Relaxed structures: ScPdCuSn

In ScPdCuSn, one Sn atom in 8 was replaced by Al or Si. All runs used one cell of 32 atoms, in which the atoms and the lattice relaxed.

ScPdCuSn (F-43m), relaxed in r2SCAN+rVV10:
{"group": "F-43m", "cell": {"a": 6.438}, "sites": [["Cu", "4c", 0.25, 0.25, 0.25], ["Pd", "4d", 0.25, 0.25, 0.75], ["Sc", "4a", 0, 0, 0], ["Sn", "4b", 0, 0, 0.5]]}

Al substituting for Sn in ScPdCuSn (F-43m), 1 in 8, relaxed in r2SCAN:
{"group": "F-43m", "cell": {"a": 12.887}, "sites": [["Al", "4d", 0.25, 0.25, 0.75], ["Cu", "16e", 0.1249, 0.1249, 0.3751], ["Cu", "16e", 0.1326, 0.1326, 0.8674], ["Pd", "16e", 0.1243, 0.1243, 0.1243], ["Pd", "16e", 0.1317, 0.1317, 0.6317], ["Sc", "4a", 0, 0, 0], ["Sc", "4b", 0, 0, 0.5], ["Sc", "24g", 0.0009, 0.25, 0.25], ["Sn", "4c", 0.25, 0.25, 0.25], ["Sn", "24f", 0, 0, 0.251]]}

Al substituting for Sn in ScPdCuSn (F-43m), 1 in 8, relaxed in PBEsol:
{"group": "F-43m", "cell": {"a": 12.799}, "sites": [["Al", "4d", 0.25, 0.25, 0.75], ["Cu", "16e", 0.1249, 0.1249, 0.3751], ["Cu", "16e", 0.1323, 0.1323, 0.8677], ["Pd", "16e", 0.1244, 0.1244, 0.1244], ["Pd", "16e", 0.1313, 0.1313, 0.6313], ["Sc", "4a", 0, 0, 0], ["Sc", "4b", 0, 0, 0.5], ["Sc", "24g", 0.001, 0.25, 0.25], ["Sn", "4c", 0.25, 0.25, 0.25], ["Sn", "24f", 0, 0, 0.2508]]}

Al substituting for Sn in ScPdCuSn (F-43m), 1 in 8, relaxed in r2SCAN+rVV10:
{"group": "F-43m", "cell": {"a": 12.835}, "sites": [["Al", "4d", 0.25, 0.25, 0.75], ["Cu", "16e", 0.1249, 0.1249, 0.3751], ["Cu", "16e", 0.1322, 0.1322, 0.8678], ["Pd", "16e", 0.1243, 0.1243, 0.1243], ["Pd", "16e", 0.1314, 0.1314, 0.6314], ["Sc", "4a", 0, 0, 0], ["Sc", "4b", 0, 0, 0.5], ["Sc", "24g", 0.0009, 0.25, 0.25], ["Sn", "4c", 0.25, 0.25, 0.25], ["Sn", "24f", 0, 0, 0.251]]}

Si substituting for Sn in ScPdCuSn (F-43m), 1 in 8, relaxed in r2SCAN:
{"group": "F-43m", "cell": {"a": 12.866}, "sites": [["Cu", "16e", 0.1249, 0.1249, 0.3751], ["Cu", "16e", 0.135, 0.135, 0.865], ["Pd", "16e", 0.1244, 0.1244, 0.1244], ["Pd", "16e", 0.1344, 0.1344, 0.6344], ["Sc", "4a", 0, 0, 0], ["Sc", "4b", 0, 0, 0.5], ["Sc", "24g", 0.0014, 0.25, 0.25], ["Si", "4d", 0.25, 0.25, 0.75], ["Sn", "4c", 0.25, 0.25, 0.25], ["Sn", "24f", 0, 0, 0.2513]]}

Si substituting for Sn in ScPdCuSn (F-43m), 1 in 8, relaxed in PBEsol:
{"group": "F-43m", "cell": {"a": 12.778}, "sites": [["Cu", "16e", 0.1249, 0.1249, 0.3751], ["Cu", "16e", 0.1348, 0.1348, 0.8652], ["Pd", "16e", 0.1245, 0.1245, 0.1245], ["Pd", "16e", 0.1341, 0.1341, 0.6341], ["Sc", "4a", 0, 0, 0], ["Sc", "4b", 0, 0, 0.5], ["Sc", "24g", 0.0016, 0.25, 0.25], ["Si", "4d", 0.25, 0.25, 0.75], ["Sn", "4c", 0.25, 0.25, 0.25], ["Sn", "24f", 0, 0, 0.2512]]}

Si substituting for Sn in ScPdCuSn (F-43m), 1 in 8, relaxed in r2SCAN+rVV10:
{"group": "F-43m", "cell": {"a": 12.814}, "sites": [["Cu", "16e", 0.125, 0.125, 0.375], ["Cu", "16e", 0.1344, 0.1344, 0.8656], ["Pd", "16e", 0.1245, 0.1245, 0.1245], ["Pd", "16e", 0.1341, 0.1341, 0.6341], ["Sc", "4a", 0, 0, 0], ["Sc", "4b", 0, 0, 0.5], ["Sc", "24g", 0.0013, 0.25, 0.25], ["Si", "4d", 0.25, 0.25, 0.75], ["Sn", "4c", 0.25, 0.25, 0.25], ["Sn", "24f", 0, 0, 0.2513]]}
